Relaxed structures: BiPd

In BiPd, every Pd atom was replaced by Ni, Rh or Pt. Each began in the structure of BiPd, and the atoms and the lattice relaxed within its symmetry.

BiPd (P63/mmc), relaxed in PBE (VASP):
{"group": "P6_3/mmc", "cell": {"a": 4.316, "c": 5.772}, "sites": [["Bi", "2c", "1/3", "2/3", 0.25], ["Pd", "2a", 0, 0, 0]]}

BiPd (P63/mmc), relaxed in PBEsol (SIESTA):
{"group": "P6_3/mmc", "cell": {"a": 4.31, "c": 5.606}, "sites": [["Bi", "2c", "1/3", "2/3", 0.25], ["Pd", "2a", 0, 0, 0]]}

BiNi (P63/mmc), relaxed in PBEsol (SIESTA):
{"group": "P6_3/mmc", "cell": {"a": 4.148, "c": 5.145}, "sites": [["Bi", "2c", "1/3", "2/3", 0.25], ["Ni", "2a", 0, 0, 0]]}

BiRh (P63/mmc), relaxed in PBE (VASP):
{"group": "P6_3/mmc", "cell": {"a": 4.178, "c": 5.72}, "sites": [["Bi", "2c", "1/3", "2/3", 0.25], ["Rh", "2a", 0, 0, 0]]}

BiRh (P63/mmc), relaxed in PBEsol (SIESTA):
{"group": "P6_3/mmc", "cell": {"a": 4.163, "c": 5.651}, "sites": [["Bi", "2c", "1/3", "2/3", 0.25], ["Rh", "2a", 0, 0, 0]]}

BiPt (P63/mmc), relaxed in PBEsol (SIESTA):
{"group": "P6_3/mmc", "cell": {"a": 4.416, "c": 5.458}, "sites": [["Bi", "2c", "1/3", "2/3", 0.25], ["Pt", "2a", 0, 0, 0]]}

BiNi (P63/mmc), held on the lattice of BiPd, spin-polarized, relaxed in PBE (VASP):
{"group": "P6_3/mmc", "cell": {"a": 4.316, "c": 5.772}, "sites": [["Bi", "2c", "1/3", "2/3", 0.25], ["Ni", "2a", 0, 0, 0]]}

BiNi (P63/mmc), held on the lattice of BiPd, spin-polarized, relaxed in PBEsol (SIESTA):
{"group": "P6_3/mmc", "cell": {"a": 4.31, "c": 5.604}, "sites": [["Bi", "2c", "1/3", "2/3", 0.25], ["Ni", "2a", 0, 0, 0]]}
